Relaxed structures: Au5Sb

Biaxial strain was applied to Au5Sb in the (0001) plane. Positive strain is tensile. The atoms and the rest of the lattice relaxed, so that the only stress is the imposed one.

Au5Sb (R32), -1.6% biaxial strain in the (0001) plane, relaxed in PBEsol (Quantum ESPRESSO) (doubtful):
{"group": "R32", "cell": {"a": 5.102, "c": 14.352}, "sites": [["Au", "6c", 0, 0, 0.33], ["Au", "9e", 0, 0.6741, 0.5], ["Sb", "3a", 0, 0, 0]]}

Au5Sb (R32), -0.8% biaxial strain in the (0001) plane, relaxed in PBEsol (Quantum ESPRESSO) (doubtful):
{"group": "R32", "cell": {"a": 5.143, "c": 14.179}, "sites": [["Au", "6c", 0, 0, 0.3293], ["Au", "9e", 0, 0.6758, 0.5], ["Sb", "3a", 0, 0, 0]]}

Au5Sb (R32), +0.8% biaxial strain in the (0001) plane, relaxed in PBEsol (Quantum ESPRESSO) (doubtful):
{"group": "R32", "cell": {"a": 5.226, "c": 13.87}, "sites": [["Au", "6c", 0, 0, 0.3283], ["Au", "9e", 0, 0.6793, 0.5], ["Sb", "3a", 0, 0, 0]]}

Au5Sb (R32), +1.6% biaxial strain in the (0001) plane, relaxed in PBEsol (Quantum ESPRESSO) (doubtful):
{"group": "R32", "cell": {"a": 5.268, "c": 13.728}, "sites": [["Au", "6c", 0, 0, 0.3278], ["Au", "9e", 0, 0.6813, 0.5], ["Sb", "3a", 0, 0, 0]]}

Au5Sb (R32), +1.6% biaxial strain in the (0001) plane, other dimensions held, relaxed in PBEsol (Quantum ESPRESSO) (doubtful):
{"group": "R32", "cell": {"a": 5.268, "c": 14.015}, "sites": [["Au", "6c", 0, 0, 0.3277], ["Au", "9e", 0, 0.6809, 0.5], ["Sb", "3a", 0, 0, 0]]}
